Relaxed structures: Mg2NiO3

In Mg2NiO3, a fraction x of the Ni atoms was replaced by Co. Every composition used one cell of 12 atoms with 2 of these sites, and the atoms and the lattice relaxed.

Mg2NiO3 (P-3m1), spin-polarized, relaxed in HSE03:
{"group": "P-3m1", "cell": {"a": 2.973, "c": 7.224}, "sites": [["Mg", "2d", "1/3", "2/3", 0.668], ["Ni", "1a", 0, 0, 0], ["O", "1b", 0, 0, 0.5], ["O", "2d", "1/3", "2/3", 0.1675]]}

Mg4CoNiO6 (C2/m), spin-polarized, relaxed in PBEsol:
{"group": "C2/m", "cell": {"a": 15.327, "b": 2.963, "c": 5.179, "beta": 109.65}, "sites": [["Co", "2a", 0, 0, 0], ["Mg", "4i", 0.1654, 0.5, 0.3327], ["Mg", "4i", 0.1658, 0, 0.8316], ["Ni", "2d", 0, 0.5, 0.5], ["O", "4i", 0.0836, 0, 0.4195], ["O", "4i", 0.0839, 0.5, 0.9154], ["O", "4i", 0.2496, 0, 0.25]]}

Mg4CoNiO6 (C2/m), spin-polarized, relaxed in r2SCAN:
{"group": "C2/m", "cell": {"a": 15.385, "b": 2.976, "c": 5.167, "beta": 109.56}, "sites": [["Co", "2a", 0, 0, 0], ["Mg", "4i", 0.1661, 0.5, 0.3337], ["Mg", "4i", 0.1664, 0, 0.8324], ["Ni", "2d", 0, 0.5, 0.5], ["O", "4i", 0.0844, 0, 0.4206], ["O", "4i", 0.0851, 0.5, 0.9166], ["O", "4i", 0.2497, 0, 0.2503]]}

Mg4CoNiO6 (C2/m), spin-polarized, relaxed in HSE03:
{"group": "C2/m", "cell": {"a": 15.411, "b": 2.979, "c": 5.164, "beta": 109.54}, "sites": [["Co", "2a", 0, 0, 0], ["Mg", "4i", 0.1664, 0.5, 0.3339], ["Mg", "4i", 0.1665, 0, 0.8325], ["Ni", "2d", 0, 0.5, 0.5], ["O", "4i", 0.0844, 0, 0.4203], ["O", "4i", 0.0852, 0.5, 0.9165], ["O", "4i", 0.2497, 0, 0.2504]]}

Mg2CoO3 (P-3m1), spin-polarized, relaxed in HSE06:
{"group": "P-3m1", "cell": {"a": 2.985, "c": 7.295}, "sites": [["Co", "1a", 0, 0, 0], ["Mg", "2d", "1/3", "2/3", 0.6662], ["O", "1b", 0, 0, 0.5], ["O", "2d", "1/3", "2/3", 0.1716]]}

Mg2CoO3 (P-3m1), spin-polarized, relaxed in PBEsol:
{"group": "P-3m1", "cell": {"a": 2.956, "c": 7.316}, "sites": [["Co", "1a", 0, 0, 0], ["Mg", "2d", "1/3", "2/3", 0.3331], ["O", "1b", 0, 0, 0.5], ["O", "2d", "1/3", "2/3", 0.8285]]}

Mg2CoO3 (P-3m1), spin-polarized, relaxed in r2SCAN:
{"group": "P-3m1", "cell": {"a": 2.982, "c": 7.287}, "sites": [["Co", "1a", 0, 0, 0], ["Mg", "2d", "1/3", "2/3", 0.3333], ["O", "1b", 0, 0, 0.5], ["O", "2d", "1/3", "2/3", 0.8284]]}
